Tetragonal Fe6PdPt from first principles

Fe6PdPt was built from Fe6CoPt (P4/mmm; itself made from Fe3Co by substitution) by replacing Co by Pd.

Structure relaxed by PBEsol in the program VASP. Also run on that structure: r2SCAN (Quantum ESPRESSO). Relaxed separately: the machine-learned potential PET-OMat-S.

Computing times, on virtual CPUs of a shared server
Method | k-points | One run
PBEsol (VASP) | 9×9×6 | not given
r2SCAN (Quantum ESPRESSO) | 9×9×6 | 12 min on 16 CPUs
PET-OMat-S | n/a | 1.4 s on 1 CPU
One run is the wall time to compute the 8-atom cell from scratch, at fixed geometry with those k-points, plus any analysis of its bands, orbitals and charges, which differs between methods.

The cell's proportions changed by 40% as it relaxed. The density of states is a broadened average over interpolated bands, and can be 20% or more from the value at the Fermi level itself. Bulk Fe6PdPt was computed with parallel spins. At its relaxed geometry under PBEsol, one antiparallel start ends about 50 meV per magnetic atom higher, and no other order was tried.

The crystal is tetragonal (P4/mmm). Its primitive cell in extended XYZ format, in Å:
8
Lattice="-3.6733 0 0 0 -3.6733 0 0 0 7.3416" pbc="T T T"
Fe -1.837 -1.837 0
Fe -1.837 0 1.839
Fe 0 -1.837 1.839
Fe -1.837 -1.837 3.671
Fe -1.837 0 5.503
Fe 0 -1.837 5.503
Pd 0 0 3.671
Pt 0 0 0

Property | PBEsol | PET-OMat-S | r2SCAN
Formation energy (eV/atom) | 0.029 | −0.008 | n/a
Spin moment per atom (μB) | 2.07 | n/a | 2.37
Volume per atom (Å³) | 12.38 | 12.98 | n/a
Bulk modulus (GPa) | n/a | 124 | n/a
Density of states at E_F (states/eV per atom) | 1.08 | n/a | 0.86

It has no band gap in PBEsol, and the states at the Fermi level are mainly Fe d.

At 0 K, PET-OMat-S finds it unstable, with imaginary vibration in a supercell of 32 atoms (down to 61i cm⁻¹). In PBEsol it is unstable against its elements.